Crystal record: Au6ZnGa (P-6m2)

Au6ZnGa was derived from Cu6ZnGa (P-6m2) by replacing Cu by Au.

VASP relaxed the cell in r2SCAN, with PBE PAW potentials (Zn, Ga_d, Au), a 500 eV cutoff, Gaussian smearing of 0.1 eV. That geometry also served for the hybrid HSE06 (VASP) and RPA@r2SCAN (VASP).

Computing times, on virtual CPUs of a shared Intel Xeon server
Method | k-points | One run
r2SCAN (VASP) | 8×8×9 | not given
r2SCAN (GPAW) | 8×8×9 | 3.4 min on 6 CPUs
SCAN (VASP) | 8×8×9 | not given
HSE06 (VASP) | 6×6×8 | not given
RPA@r2SCAN (VASP) | n/a | not given
One run is the wall time to compute the 8-atom cell from scratch, at fixed geometry with those k-points, plus any analysis of its bands, orbitals and charges, which differs between methods. HSE06 (VASP) takes its exact exchange from every second k-point along each axis. The RPA's time for a cell covers about twenty starts of its program, on the primitive cell and several k-meshes, which count as one run.

A machine-learned potential finds that this structure, once disturbed, distorts and gains at least 8 meV per atom. The RPA's numerical error is about 5 meV per atom in a crystal with a clear gap and 15 in one without, or at times three times that, so it doesn't resolve smaller differences. HSE06 tends to make a metal's bands too wide and its moments too large, so a GGA is often nearer to measurement. The density of states is a broadened average over interpolated bands, and can be 20% or more from the value at the Fermi level itself. The k-mesh alone can make changes of about 3% in the density of states, so its trend here is hardly resolved.

The crystal is hexagonal (P-6m2). Its primitive cell in fractional coordinates:
a, b, c = 5.736, 5.736, 4.742 Å; α, β, γ = 90°, 90°, 120°
Au 0.498 0.502 0
Au 0.0039 0.502 0
Au 0.498 0.9961 0
Au 0.8361 0.1639 0.5
Au 0.3279 0.1639 0.5
Au 0.8361 0.6721 0.5
Zn 0 0 0
Ga 0.3333 0.6667 0.5

At 0 K, the machine-learned potential PET-OMAD-S finds no imaginary vibration in a supercell of 64 atoms.

Property | Method and value
Formation energy (eV/atom) | r2SCAN gives −0.078, RPA@r2SCAN gives −0.090
Volume per atom (Å³) | r2SCAN gives 16.89
Density of states at E_F (states/eV per atom) | r2SCAN gives 0.31, HSE06 gives 0.22

It has no band gap in r2SCAN. It has none in HSE06 either.